Orthorhombic NiAg2Cu5 from first principles

The starting structure is that of Cu (Fm-3m), with 1/8 of the Cu replaced by Ni and 1/4 of the Cu replaced by Ag in one ordered arrangement.

Method
Structure relaxed by r2SCAN in the program VASP. Relaxed separately: the machine-learned potential PET-OMat-S.

Computing times, on virtual CPUs of a shared AMD EPYC server
Method | k-points | One run
r2SCAN (VASP) | 15×7×6 | not given
r2SCAN (GPAW) | 15×7×6 | 5.1 min on 8 CPUs
r2SCAN-L (VASP) | 15×7×6 | not given
PET-OMat-S | n/a | under 1 s on 1 CPU
One run is the wall time to compute the 8-atom cell from scratch, at fixed geometry with those k-points, plus any analysis of its bands, orbitals and charges, which differs between methods.

The properties listed below are for a state with no moment on Ni. The density of states is a broadened average over interpolated bands, and can be 20% or more from the value at the Fermi level itself.

Structure
Orthorhombic, Pmmm (No. 47), with a = 2.677 Å, b = 5.305 Å, c = 7.246 Å
Ni 1a (0, 0, 0)
Cu 4v (1/2, 0.245, 0.246), 1g (0, 1/2, 1/2)
Ag 1c (0, 0, 1/2), 1e (0, 1/2, 0)

Properties
Property | Method and value
Formation energy (eV/atom) | r2SCAN gives 0.135, PET-OMat-S gives 0.112
Volume per atom (Å³) | r2SCAN gives 12.86, PET-OMat-S gives 13.21
Bulk modulus (GPa) | PET-OMat-S gives 130
Density of states at E_F (states/eV per atom) | r2SCAN gives 0.34

It has no band gap in r2SCAN, and the states at the Fermi level are mainly Ni d and Cu d.

Stability
At 0 K, PET-OMat-S finds no imaginary vibration in a supercell of 64 atoms. In r2SCAN it is unstable against its elements.